Relaxed structures: La2ZnVO6

In La2ZnVO6, one Zn atom in 4 was replaced by Al, Cu or In. All runs used one cell of 40 atoms, in which the atoms and the lattice relaxed.

La2ZnVO6 (R-3), spin-polarized, relaxed in r2SCAN:
{"group": "R-3", "cell": {"a": 5.607, "c": 13.259}, "sites": [["La", "6c", 0, 0, 0.2504], ["O", "18f", 0.0133, 0.5779, 0.2473], ["V", "3b", 0, 0, 0.5], ["Zn", "3a", 0, 0, 0]]}

La2ZnVO6 (R-3), spin-polarized, relaxed in PBEsol:
{"group": "R-3", "cell": {"a": 5.572, "c": 13.179}, "sites": [["La", "6c", 0, 0, 0.2508], ["O", "18f", 0.0147, 0.5799, 0.248], ["V", "3b", 0, 0, 0.5], ["Zn", "3a", 0, 0, 0]]}

Al substituting for Zn in La2ZnVO6 (R-3), 1 in 4, spin-polarized, relaxed in r2SCAN:
{"group": "R-3", "cell": {"a": 11.128, "c": 13.317}, "sites": [["Al", "3a", 0, 0, 0], ["La", "6c", 0, 0, 0.2547], ["La", "18f", 0.0057, 0.5034, 0.7517], ["O", "18f", 0.0025, 0.2845, 0.2412], ["O", "18f", 0.0146, 0.225, 0.7472], ["O", "18f", 0.0388, 0.159, 0.4188], ["O", "18f", 0.0575, 0.8953, 0.9186], ["V", "3b", 0, 0, 0.5], ["V", "9d", 0, 0.5, 0.5], ["Zn", "9e", 0, 0.5, 0]]}

Al substituting for Zn in La2ZnVO6 (R-3), 1 in 4, spin-polarized, relaxed in PBEsol:
{"group": "R-3", "cell": {"a": 11.057, "c": 13.228}, "sites": [["Al", "3a", 0, 0, 0], ["La", "6c", 0, 0, 0.2578], ["La", "18f", 0.0071, 0.505, 0.752], ["O", "18f", 0.0035, 0.2841, 0.2375], ["O", "18f", 0.0154, 0.2248, 0.744], ["O", "18f", 0.0359, 0.1588, 0.4183], ["O", "18f", 0.0625, 0.8985, 0.9187], ["V", "3b", 0, 0, 0.5], ["V", "9d", 0, 0.5, 0.5], ["Zn", "9e", 0, 0.5, 0]]}

Cu substituting for Zn in La2ZnVO6 (R-3), 1 in 4, spin-polarized, relaxed in r2SCAN:
{"group": "R-3", "cell": {"a": 11.2, "c": 13.303}, "sites": [["Cu", "3a", 0, 0, 0], ["La", "6c", 0, 0, 0.2536], ["La", "18f", 0.0019, 0.5012, 0.7511], ["O", "18f", 0.0018, 0.7148, 0.7555], ["O", "18f", 0.0086, 0.2171, 0.7489], ["O", "18f", 0.0405, 0.1582, 0.4197], ["O", "18f", 0.0586, 0.879, 0.9148], ["V", "3b", 0, 0, 0.5], ["V", "9d", 0, 0.5, 0.5], ["Zn", "9e", 0, 0.5, 0]]}

Cu substituting for Zn in La2ZnVO6 (R-3), 1 in 4, spin-polarized, relaxed in PBEsol:
{"group": "R-3", "cell": {"a": 11.148, "c": 13.175}, "sites": [["Cu", "3a", 0, 0, 0], ["La", "6c", 0, 0, 0.2472], ["La", "18f", 0.0017, 0.5005, 0.2514], ["O", "18f", 0.005, 0.2151, 0.7543], ["O", "18f", 0.0104, 0.7189, 0.748], ["O", "18f", 0.046, 0.1593, 0.4191], ["O", "18f", 0.0496, 0.8706, 0.9135], ["V", "3b", 0, 0, 0.5], ["V", "9d", 0, 0.5, 0.5], ["Zn", "9e", 0, 0.5, 0]]}

In substituting for Zn in La2ZnVO6 (R-3), 1 in 4, spin-polarized, relaxed in r2SCAN:
{"group": "R-3", "cell": {"a": 11.256, "c": 13.44}, "sites": [["In", "3a", 0, 0, 0], ["La", "6c", 0, 0, 0.2486], ["La", "18f", 0.0111, 0.5021, 0.2519], ["O", "18f", 0.0057, 0.2178, 0.7589], ["O", "18f", 0.0164, 0.7216, 0.7401], ["O", "18f", 0.0343, 0.8654, 0.9092], ["O", "18f", 0.0578, 0.1626, 0.4198], ["V", "3b", 0, 0, 0.5], ["V", "9d", 0, 0.5, 0.5], ["Zn", "9e", 0, 0.5, 0]]}

In substituting for Zn in La2ZnVO6 (R-3), 1 in 4, spin-polarized, relaxed in PBEsol:
{"group": "R-3", "cell": {"a": 11.205, "c": 13.296}, "sites": [["In", "3a", 0, 0, 0], ["La", "6c", 0, 0, 0.2502], ["La", "18f", 0.0115, 0.5019, 0.2522], ["O", "18f", 0.0034, 0.2151, 0.7578], ["O", "18f", 0.018, 0.7222, 0.7416], ["O", "18f", 0.0353, 0.8639, 0.91], ["O", "18f", 0.0555, 0.162, 0.4192], ["V", "3b", 0, 0, 0.5], ["V", "9d", 0, 0.5, 0.5], ["Zn", "9e", 0, 0.5, 0]]}
